Relaxed structures: RuCoSi4

In RuCoSi4, every Co atom was replaced by Ti or Ir. Each began in the structure of RuCoSi4, and the atoms and the lattice relaxed within its symmetry.

RuCoSi4 (R-3m), unstable to distortion according to a learned potential, relaxed in PBEsol (GPAW):
{"group": "R-3m", "cell": {"a": 3.742, "c": 20.333}, "sites": [["Co", "3a", 0, 0, 0], ["Ru", "3b", 0, 0, 0.5], ["Si", "6c", 0, 0, 0.1111], ["Si", "6c", 0, 0, 0.3748]]}

RuTiSi4 (R-3m), held on the lattice of RuCoSi4, relaxed in PBEsol (GPAW):
{"group": "R-3m", "cell": {"a": 3.742, "c": 20.329}, "sites": [["Ru", "3b", 0, 0, 0.5], ["Si", "6c", 0, 0, 0.1191], ["Si", "6c", 0, 0, 0.3881], ["Ti", "3a", 0, 0, 0]]}
